Relaxed structures: Fe2PtPd4Ni5

Biaxial strain was applied to Fe2PtPd4Ni5 in the (001) plane. Positive strain is tensile. Indices refer to the conventional cell of the ordered crystal (Pm). The atoms and the rest of the lattice relaxed, so that the only stress is the imposed one.

Fe2PtPd4Ni5 (Pm), +0.75% biaxial strain in the (001) plane, spin-polarized, relaxed in PBEsol (VASP):
{"group": "Pm", "cell": {"a": 5.303, "b": 3.639, "c": 8.246, "beta": 108.27}, "sites": [["Fe", "1a", 0.0209, 0, 0.9996], ["Fe", "1a", 0.6584, 0, 0.3316], ["Ni", "1a", 0.4843, 0, 0.0058], ["Ni", "1b", 0.1747, 0.5, 0.8452], ["Ni", "1b", 0.3322, 0.5, 0.1615], ["Ni", "1b", 0.5038, 0.5, 0.4893], ["Ni", "1b", 0.9956, 0.5, 0.4974], ["Pd", "1a", 0.1759, 0, 0.3303], ["Pd", "1a", 0.8311, 0, 0.6592], ["Pd", "1b", 0.6737, 0.5, 0.8416], ["Pd", "1b", 0.8226, 0.5, 0.1702], ["Pt", "1a", 0.3268, 0, 0.6684]]}

Fe2PtPd4Ni5 (Pm), +1.5% biaxial strain in the (001) plane, spin-polarized, relaxed in PBEsol (VASP):
{"group": "Pm", "cell": {"a": 5.343, "b": 3.666, "c": 8.205, "beta": 108.51}, "sites": [["Fe", "1a", 0.0213, 0, 0.9992], ["Fe", "1a", 0.6571, 0, 0.3307], ["Ni", "1a", 0.4838, 0, 0.006], ["Ni", "1b", 0.1743, 0.5, 0.8445], ["Ni", "1b", 0.3324, 0.5, 0.1617], ["Ni", "1b", 0.504, 0.5, 0.4894], ["Ni", "1b", 0.9972, 0.5, 0.499], ["Pd", "1a", 0.1758, 0, 0.3299], ["Pd", "1a", 0.8312, 0, 0.659], ["Pd", "1b", 0.6736, 0.5, 0.8406], ["Pd", "1b", 0.8223, 0.5, 0.1709], ["Pt", "1a", 0.327, 0, 0.6691]]}

Fe2PtPd4Ni5 (Pm), +2.25% biaxial strain in the (001) plane, spin-polarized, relaxed in PBEsol (VASP):
{"group": "Pm", "cell": {"a": 5.382, "b": 3.693, "c": 8.167, "beta": 108.75}, "sites": [["Fe", "1a", 0.0218, 0, 0.9988], ["Fe", "1a", 0.6556, 0, 0.3299], ["Ni", "1a", 0.4832, 0, 0.0062], ["Ni", "1b", 0.1739, 0.5, 0.8437], ["Ni", "1b", 0.3326, 0.5, 0.1618], ["Ni", "1b", 0.5042, 0.5, 0.4895], ["Ni", "1b", 0.999, 0.5, 0.5007], ["Pd", "1a", 0.1757, 0, 0.3295], ["Pd", "1a", 0.8315, 0, 0.6588], ["Pd", "1b", 0.6736, 0.5, 0.8397], ["Pd", "1b", 0.8219, 0.5, 0.1716], ["Pt", "1a", 0.3272, 0, 0.6697]]}

Fe2PtPd4Ni5 (Pm), +2.25% biaxial strain in the (001) plane, other dimensions held, spin-polarized, relaxed in PBEsol (VASP):
{"group": "Pm", "cell": {"a": 5.382, "b": 3.693, "c": 8.31, "beta": 108.39}, "sites": [["Fe", "1a", 0.0219, 0, 0.9993], ["Fe", "1a", 0.6574, 0, 0.3311], ["Ni", "1a", 0.4829, 0, 0.0055], ["Ni", "1b", 0.175, 0.5, 0.8448], ["Ni", "1b", 0.3321, 0.5, 0.1615], ["Ni", "1b", 0.5039, 0.5, 0.4894], ["Ni", "1b", 0.9972, 0.5, 0.4985], ["Pd", "1a", 0.1763, 0, 0.3303], ["Pd", "1a", 0.8311, 0, 0.6589], ["Pd", "1b", 0.6736, 0.5, 0.841], ["Pd", "1b", 0.822, 0.5, 0.1707], ["Pt", "1a", 0.3268, 0, 0.6689]]}
